Relaxed structures: SiS2

In SiS2, a fraction x of the S atoms was replaced by O. Every composition used one cell of 6 atoms with 4 of these sites, and the atoms and the lattice relaxed.

Si2S3O (C2), relaxed in r2SCAN (VASP):
{"group": "C2", "cell": {"a": 9.656, "b": 5.659, "c": 5.221, "beta": 120.11}, "sites": [["O", "2b", 0, 0.0108, 0.5], ["S", "2a", 0, 0.3275, 0], ["S", "4c", 0.2267, 0.8437, 0.2628], ["Si", "4c", 0.1185, 0.1122, 0.3845]]}

SiSO (I212121), unstable to distortion according to a learned potential, relaxed in r2SCAN (VASP):
{"group": "I2_12_12_1", "cell": {"a": 4.762, "b": 5.661, "c": 8.219}, "sites": [["O", "4b", 0.25, 0.3608, 0.5], ["S", "4a", 0.2297, 0, 0.75], ["Si", "4c", 0, 0.25, 0.6131]]}

Si2SO3 (C2), relaxed in r2SCAN (VASP):
{"group": "C2", "cell": {"a": 8.854, "b": 4.845, "c": 5.356, "beta": 119.87}, "sites": [["O", "2a", 0, 0.9967, 0], ["O", "4c", 0.2439, 0.1514, 0.8899], ["S", "2b", 0, 0.6695, 0.5], ["Si", "4c", 0.1306, 0.8905, 0.8906]]}
